Relaxed structures: CaWF6

Films of CaWF6 were cut with (001) or (110) faces. Each has the bulk's composition, and bare surfaces. The in-plane lattice was held at the bulk's, and all atoms relaxed.

CaWF6 (Fm-3m), relaxed in PBEsol (Quantum ESPRESSO):
{"group": "Fm-3m", "cell": {"a": 8.376}, "sites": [["Ca", "4a", 0, 0, 0], ["F", "24e", 0, 0, 0.2664], ["W", "4b", 0, 0, 0.5]]}

The (001) surface of CaWF6 (Fm-3m), 12.6 Å film, relaxed in r2SCAN (VASP):
24
Lattice="5.9653 0 0 0 5.9653 0 0 0 25.3361" pbc="T T F"
F 0 0 6.508
W 0 0 8.363
F 1.421 1.421 8.386
F 4.544 1.421 8.386
F 1.421 4.544 8.386
F 4.544 4.544 8.386
Ca 2.983 2.983 8.521
F 0 0 10.305
F 2.983 2.983 10.69
Ca 0 0 12.668
F 1.58 1.58 12.668
F 4.385 1.58 12.668
W 2.983 2.983 12.668
F 1.58 4.385 12.668
F 4.385 4.385 12.668
F 2.983 2.983 14.646
F 0 0 15.031
Ca 2.983 2.983 16.815
F 1.421 1.421 16.95
F 4.544 1.421 16.95
F 1.421 4.544 16.95
F 4.544 4.544 16.95
W 0 0 16.973
F 0 0 18.828

The (001) surface of CaWF6 (Fm-3m), 12.6 Å film, relaxed in PBEsol (Quantum ESPRESSO):
24
Lattice="5.9229 0 0 0 5.9229 0 0 0 25.3361" pbc="T T F"
F 0 0 6.534
W 0 0 8.402
F 1.401 1.401 8.42
F 4.522 1.401 8.42
F 1.401 4.522 8.42
F 4.522 4.522 8.42
Ca 2.961 2.961 8.564
F 0 0 10.363
F 2.961 2.961 10.702
Ca 0 0 12.668
F 1.574 1.574 12.668
F 4.349 1.574 12.668
W 2.961 2.961 12.668
F 1.574 4.349 12.668
F 4.349 4.349 12.668
F 2.961 2.961 14.634
F 0 0 14.974
Ca 2.961 2.961 16.773
W 0 0 16.934
F 1.401 1.401 16.917
F 4.522 1.401 16.917
F 1.401 4.522 16.917
F 4.522 4.522 16.917
F 0 0 18.802

The (110) surface of CaWF6 (Fm-3m), 8.9 Å film, relaxed in r2SCAN (VASP):
24
Lattice="5.9653 0 0 0 8.4362 0 0 0 21.723" pbc="T T F"
F 1.477 0 6.689
F 4.488 0 6.689
W 2.983 0 7.799
F 2.983 2.033 7.76
F 2.983 6.403 7.76
Ca 2.983 4.218 8.044
F 1.223 4.218 9.225
F 4.742 4.218 9.225
F 1.637 0 9.286
F 4.328 0 9.286
Ca 0 0 10.861
F 0 2.299 10.861
W 0 4.218 10.861
F 0 6.137 10.861
F 1.637 0 12.437
F 4.328 0 12.437
F 1.223 4.218 12.498
F 4.742 4.218 12.498
Ca 2.983 4.218 13.679
W 2.983 0 13.924
F 2.983 2.033 13.963
F 2.983 6.403 13.963
F 1.477 0 15.033
F 4.488 0 15.033

The (110) surface of CaWF6 (Fm-3m), 8.9 Å film, relaxed in PBEsol (Quantum ESPRESSO):
24
Lattice="5.9229 0 0 0 8.3763 0 0 0 21.723" pbc="T T F"
F 1.564 0 6.585
F 4.359 0 6.585
W 2.961 0 7.822
F 2.961 2.016 7.789
F 2.961 6.361 7.789
Ca 2.961 4.188 8.059
F 1.628 0 9.282
F 4.295 0 9.282
F 1.28 4.188 9.316
F 4.643 4.188 9.316
Ca 0 0 10.861
F 0 2.239 10.861
W 0 4.188 10.861
F 0 6.138 10.861
F 1.628 0 12.441
F 4.295 0 12.441
F 1.28 4.188 12.407
F 4.643 4.188 12.407
Ca 2.961 4.188 13.664
W 2.961 0 13.901
F 2.961 2.016 13.934
F 2.961 6.361 13.934
F 1.564 0 15.138
F 4.359 0 15.138
